Monoclinic K3GaP2 from first principles

The starting structure is that of K3BP2 (C2/c), with B replaced by Ga.

The geometry is from PBE (Quantum ESPRESSO, 50 Ry cutoff) under symmetry constraints. Single-point runs followed with the hybrid HSE06@PBE (GPAW). Values from the machine-learned potential PET-OMat-S follow a separate relaxation.

Computing times, on virtual CPUs of a shared server
Method | k-points | One run
PBE (Quantum ESPRESSO) | 4×4×3 | 7.2 min on 8 CPUs
HSE06@PBE (GPAW) | 2×2×2 | not given
PET-OMat-S | n/a | under 1 s on 1 CPU
One run is the wall time to compute the 12-atom cell from scratch, at fixed geometry with those k-points, plus any analysis of its bands, orbitals and charges, which differs between methods.

The formation energy's elemental references include orthorhombic P.

Property | Method and value
Band gap (eV) | PBE gives 1.27, HSE06@PBE gives 1.88
Formation energy (eV/atom) | PBE gives −0.394, PET-OMat-S gives −0.388
Volume per atom (Å³) | PBE gives 37.77, PET-OMat-S gives 37.81
Bulk modulus (GPa) | PET-OMat-S gives 14
Harmonic-mean electron mass (m_e) | PBE gives 0.334
Highest TO phonon at Γ (cm⁻¹) | PET-OMat-S gives 468

In PBE the gap is indirect; the valence edge is mainly P p.

At 0 K, PBE in the program VASP finds almost no stiffness against one strain.

data_K3GaP2
_symmetry_space_group_name_H-M 'C2/c'
_symmetry_Int_Tables_number 15
_cell_length_a 13.687
_cell_length_b 8.739
_cell_length_c 7.877
_cell_angle_alpha 90
_cell_angle_beta 105.82
_cell_angle_gamma 90
loop_
_atom_site_label
_atom_site_fract_x
_atom_site_fract_y
_atom_site_fract_z
P1 0.3624 0.2235 0.3359
K1 0 0.3548 0.25
K2 0.2755 0.4794 0.0099
Ga1 0 0.7411 0.25